Magnetic moments of EuPr2S4 (I-42d)

The starting structure is Materials Project mp-34309.

Method
VASP relaxed the atoms and the lattice in PBE+U, with PBE PAW potentials (S, Pr_3, Eu), a 520 eV cutoff, Gaussian smearing of 0.05 eV, U = 6 eV on Eu f and 4×4×4 k-points along the computed cell's own vectors. The spins are collinear and spin–orbit coupling is left out, so no moment has an orbital part. An atom's moment is the part within a sphere round it, so the atoms' moments needn't add up to the cell's. In a test, a search of spin orders like the one below ended with antiparallel spins for three in four known antiferromagnets, and with parallel ones for seven in eight ferromagnets.

Computing times, on virtual CPUs of a shared Intel Xeon server
Method | k-points | Work | Runs | Total CPU time
PBE+U (VASP) | 4×4×4 | 1 cell of 14 atoms, relaxed | 5 | 6 h
A total includes any relaxation, mostly from another method's geometry, and further runs for band edges, spin states, other properties or references, whose cells and meshes can differ.

The 4f electrons of Pr are frozen in the core, as in Pr³⁺, so no computed moment includes theirs. By Hund's rules the free ion has 3.2 μB, from spin and orbit together, and a crystal's field can lower that. The PBE+U formation energy is against the pure elements, each relaxed by the same method. It includes the fitted corrections of Wang et al. (2021) that the Materials Project uses: −0.503 eV for each S. In a test on known compounds, such values lay typically 0.05 eV per atom from measured enthalpies, and over 0.18 in one case of ten. It doesn't show whether the crystal is stable against other compounds.

Structure
The crystal is tetragonal, I-42d (No. 122), with a = 8.718 Å, c = 8.702 Å. These and the sites are of the conventional cell, and the computed one has 14 atoms.

Element | Site | Position | Spin moment in PBE+U, without the 4f electrons of Pr (μB)
S | 16e | 0.3260, 0.0757, 0.0560 | −0.02
Pr | 8d | 1/4, 0.1283, 0.3750 | 0.00
Eu | 4a | 0, 0, 0 | 6.71

Results
Net spin moment of the 14-atom cell, without the 4f electrons of Pr: PBE+U gives 14.00 μB
Formation energy: PBE+U gives −2.372 eV/atom
Volume: PBE+U gives 23.62 Å³ per atom

In PBE+U the state given has parallel spins, and a gap at the computed k-points. Its spins started with sizes of 7 μB on Eu. The crystal was first relaxed from a start with parallel spins, and two other patterns of signs were then tried at that geometry. The first state is the one given. The nearest other had antiparallel spins that cancel, and lay within 1 meV per atom of Eu of it, above or below. So small a difference leaves the true order open. The relaxation kept the symmetry of the atoms and their starting spins. Any distortions of under 0.02 Å were then averaged out.